Relaxed structures: CaLaCuTe3

Films of CaLaCuTe3 were cut with (001), (010) or (110) faces. Each has the bulk's composition, and bare surfaces. Indices refer to the conventional cell of the ordered crystal (P21/m). The in-plane lattice was held at the bulk's, and all atoms relaxed.

The (001) surface of CaLaCuTe3 (P21/m), 9.6 Å film, relaxed in HSE06:
12
Lattice="8.8752 0 0 0 4.3461 0 0 0 19.7575" pbc="T T F"
Te 3.3 1.087 6.367
Te 7.841 1.087 6.404
La 5.546 3.26 6.825
Ca 1.161 3.26 7.459
Cu 7.429 1.087 9.056
Te 1.101 1.087 9.895
Te 5.992 3.26 9.863
Cu 8.539 3.26 10.701
Ca 5.932 1.087 12.298
La 1.547 1.087 12.933
Te 3.793 3.26 13.391
Te 8.127 3.26 13.354

The (001) surface of CaLaCuTe3 (P21/m), 9.6 Å film, relaxed in PBEsol:
12
Lattice="8.8681 0 0 0 4.2771 0 0 0 19.7575" pbc="T T F"
Te 3.288 1.069 6.502
Te 7.837 1.069 6.475
La 5.543 3.208 6.867
Ca 1.129 3.208 7.506
Cu 7.428 1.069 9.087
Te 1.074 1.069 9.888
Te 6.014 3.208 9.87
Cu 8.527 3.208 10.671
Ca 5.959 1.069 12.251
La 1.544 1.069 12.89
Te 3.799 3.208 13.255
Te 8.118 3.208 13.282

The (001) surface of CaLaCuTe3 (P21/m), 9.6 Å film, relaxed in r2SCAN:
12
Lattice="8.8992 0 0 0 4.3372 0 0 0 19.7575" pbc="T T F"
Te 3.299 1.084 6.384
Te 7.874 1.084 6.428
La 5.563 3.253 6.809
Ca 1.161 3.253 7.475
Cu 7.463 1.084 9.07
Te 6.028 3.253 9.85
Te 1.084 1.084 9.908
Cu 8.548 3.253 10.688
Ca 5.951 1.084 12.282
La 1.549 1.084 12.948
Te 8.137 3.253 13.329
Te 3.813 3.253 13.373

The (001) surface of CaLaCuTe3 (P21/m), 9.6 Å film, relaxed in r2SCAN+rVV10:
12
Lattice="8.8602 0 0 0 4.3168 0 0 0 19.7575" pbc="T T F"
Te 3.285 1.079 6.41
Te 7.857 1.079 6.444
La 5.547 3.238 6.811
Ca 1.161 3.238 7.496
Cu 7.435 1.079 9.08
Te 5.989 3.238 9.845
Te 1.092 1.079 9.912
Cu 8.506 3.238 10.677
Ca 5.919 1.079 12.261
La 1.534 1.079 12.947
Te 3.796 3.238 13.347
Te 8.084 3.238 13.314

The (110) surface of CaLaCuTe3 (P21/m), 7.7 Å film, relaxed in HSE06:
24
Lattice="10.1222 0.0269 0 -1.647 9.7438 0 0 0 20.1616" pbc="T T F"
Te 5.964 0.507 6.732
Te 0.328 8.746 6.814
Ca 5.95 7.698 6.951
Te 7.652 5.172 7.299
Cu 2.721 8.387 7.527
La 0.634 5.917 7.845
La 7.947 2.258 8.409
Te 3.748 6.262 8.687
Te 0.968 2.826 8.767
Cu 4.424 9.1 9.258
Te 7.074 9.038 9.462
Ca 0.149 9.724 9.777
Ca 6.669 6.008 10.384
Te -0.256 6.693 10.699
Cu 2.394 6.631 10.903
Te 7.496 3.161 11.394
Te 3.07 9.469 11.474
La 0.518 3.729 11.753
La 7.83 0.07 12.317
Cu 4.097 7.344 12.635
Te 0.812 0.815 12.862
Ca 0.868 8.033 13.21
Te 6.49 6.985 13.347
Te 2.501 5.48 13.429

The (110) surface of CaLaCuTe3 (P21/m), 7.7 Å film, relaxed in PBEsol:
24
Lattice="9.7654 -0.0006 0 -1.6156 9.7122 0 0 0 20.1616" pbc="T T F"
Te 5.657 0.458 6.797
Te 0.188 8.669 6.826
Ca 5.789 7.704 6.977
Te 7.255 5.075 7.36
Cu 2.535 8.3 7.605
La 0.556 5.841 7.844
La 7.601 2.202 8.472
Te 0.954 2.793 8.737
Te 3.601 6.235 8.706
Cu 4.232 9.009 9.261
Te 6.82 8.986 9.492
Ca 0.18 9.679 9.754
Ca 6.354 5.975 10.407
Te -0.285 6.669 10.67
Cu 2.302 6.645 10.901
Te 7.196 3.149 11.424
Te 2.934 9.42 11.456
La 0.549 3.74 11.689
La 7.594 0.101 12.317
Cu 3.999 7.354 12.557
Te 0.895 0.868 12.801
Ca 0.746 7.951 13.184
Te 6.347 6.986 13.335
Te 2.493 5.484 13.364

The (110) surface of CaLaCuTe3 (P21/m), 7.7 Å film, relaxed in r2SCAN:
24
Lattice="10.1336 0.0357 0 -1.6404 9.7629 0 0 0 20.1616" pbc="T T F"
Te 5.922 0.513 6.758
Te 0.408 8.766 6.832
Ca 5.903 7.701 6.961
Te 7.667 5.205 7.285
Cu 2.757 8.392 7.638
La 0.657 5.917 7.848
La 7.948 2.274 8.397
Te 3.757 6.263 8.741
Te 0.976 2.821 8.771
Cu 4.464 9.168 9.242
Te 7.079 9.06 9.444
Ca 0.147 9.738 9.779
Ca 6.693 6.033 10.383
Te -0.24 6.71 10.718
Cu 2.375 6.602 10.919
Te 7.504 3.187 11.391
Te 3.082 9.507 11.42
La 0.532 3.733 11.765
La 7.822 0.09 12.313
Cu 4.082 7.378 12.524
Te 0.812 0.802 12.876
Ca 0.936 8.069 13.2
Te 6.431 7.004 13.33
Te 2.558 5.495 13.404

The (110) surface of CaLaCuTe3 (P21/m), 7.7 Å film, relaxed in r2SCAN+rVV10:
24
Lattice="10.007 0.0197 0 -1.6351 9.7193 0 0 0 20.1616" pbc="T T F"
Te 5.815 0.517 6.775
Te 0.326 8.726 6.833
Ca 5.855 7.695 6.951
Te 7.527 5.152 7.287
Cu 2.674 8.351 7.635
La 0.624 5.877 7.835
La 7.839 2.246 8.417
Te 3.707 6.237 8.726
Te 0.992 2.804 8.764
Cu 4.379 9.084 9.251
Te 6.985 9.011 9.461
Ca 0.158 9.691 9.785
Ca 6.571 5.994 10.376
Te -0.256 6.674 10.7
Cu 2.35 6.601 10.91
Te 7.372 3.162 11.398
Te 3.022 9.448 11.435
La 0.525 3.719 11.745
La 7.74 0.089 12.327
Cu 4.055 7.334 12.527
Te 0.838 0.814 12.874
Ca 0.874 7.99 13.211
Te 6.403 6.959 13.329
Te 2.549 5.449 13.387
